Relaxed structures: ZrTiC

In ZrTiC, every Zr atom was replaced by Hf or W. Each began in the structure of ZrTiC, and the atoms and the lattice relaxed within its symmetry.

ZrTiC (R3m), relaxed in PBE (VASP):
{"group": "R3m", "cell": {"a": 3.219, "c": 15.252}, "sites": [["C", "3a", 0, 0, 0.4926], ["Ti", "3a", 0, 0, 0.7584], ["Zr", "3a", 0, 0, 0.249]]}

HfTiC (R3m), relaxed in PBE (VASP):
{"group": "R3m", "cell": {"a": 3.199, "c": 15.06}, "sites": [["C", "3a", 0, 0, 0.4941], ["Hf", "3a", 0, 0, 0.2486], ["Ti", "3a", 0, 0, 0.7573]]}

WTiC (R3m), unstable to distortion according to a learned potential, relaxed in PBE (VASP):
{"group": "R3m", "cell": {"a": 3.025, "c": 14.501}, "sites": [["C", "3a", 0, 0, 0.5003], ["Ti", "3a", 0, 0, 0.2485], ["W", "3a", 0, 0, 0.7512]]}

WTiC (R3m), held on the lattice of ZrTiC, relaxed in PBE (VASP):
{"group": "R3m", "cell": {"a": 3.219, "c": 15.252}, "sites": [["C", "3a", 0, 0, 0.5013], ["Ti", "3a", 0, 0, 0.7579], ["W", "3a", 0, 0, 0.2408]]}
